Relaxed structures: Li2AuSn

In Li2AuSn, every Au atom was replaced by Cu or Ag. Each began in the structure of Li2AuSn, and the atoms and the lattice relaxed within its symmetry.

Li2CuSn (F-43m), held on the lattice of Li2AuSn, relaxed in PBEsol (VASP):
{"group": "F-43m", "cell": {"a": 6.437}, "sites": [["Cu", "4d", 0.25, 0.25, 0.75], ["Li", "4b", 0, 0, 0.5], ["Li", "4c", 0.25, 0.25, 0.25], ["Sn", "4a", 0, 0, 0]]}
